Orthorhombic Zr3Hf2TiPd6 from first principles

This crystal was modelled from ZrTiPd2 (P4/mmm) by replacing 66.7% of the Ti by Hf in an ordered pattern.

How was it computed?
We optimised the atoms and lattice with plane-wave r2SCAN, keeping the symmetry. For comparison we relaxed it with the hybrid HSE06, PBEsol and the machine-learned potential PET-MAD-S 1.6.

Computing times, on virtual CPUs of a shared AMD EPYC server
Method | k-points | One run
r2SCAN | 8×8×5 | 2.1 min on 1 CPU
PBEsol | 8×8×5 | 89 s on 1 CPU
HSE06 | 8×8×5 | 71 s on 16 CPUs
PET-MAD-S 1.6 | n/a | under 1 s on 1 CPU
One run is the wall time to compute the 12-atom cell from scratch, at fixed geometry with those k-points, plus any analysis of its bands, orbitals and charges, which differs between methods.

r2SCAN: This metal's shear constants change too much with the k-mesh or smearing to give. HSE06 tends to make a metal's bands too wide and its moments too large, so a GGA is often nearer to measurement. The density of states is a broadened average over interpolated bands, and can be 20% or more from the value at the Fermi level itself.

What does the calculation predict?
Property | Method and value
Formation energy (eV/atom) | r2SCAN gives −0.603, HSE06 gives −0.682, PBEsol gives −0.606, PET-MAD-S 1.6 gives −0.589
Volume per atom (Å³) | r2SCAN gives 17.99, HSE06 gives 18.07, PBEsol gives 17.52, PET-MAD-S 1.6 gives 18.19
Bulk modulus (GPa) | r2SCAN gives 147, PBEsol gives 151
Density of states within 0.4 eV of E_F (states/eV per atom) | r2SCAN gives 0.89, HSE06 gives 0.68, PBEsol gives 0.98

It has no band gap in r2SCAN. It has none in HSE06 either.

What is known of its stability?
At 0 K, PBEsol finds no imaginary vibration at the zone centre, though PET-MAD-S 1.6 finds almost no stiffness against one strain.

Where are the atoms?
The crystal is orthorhombic, Cmmm (No. 65), with a = 4.500 Å, b = 13.524 Å, c = 7.094 Å. Its sites are Hf 4j (0, 0.1663, 1/2); Ti 2c (0, 1/2, 1/2); Zr 4i (0, 0.1670, 0), 2b (0, 1/2, 0); Pd 8n (0, 0.3407, 0.280), 4k (0, 0, 0.281).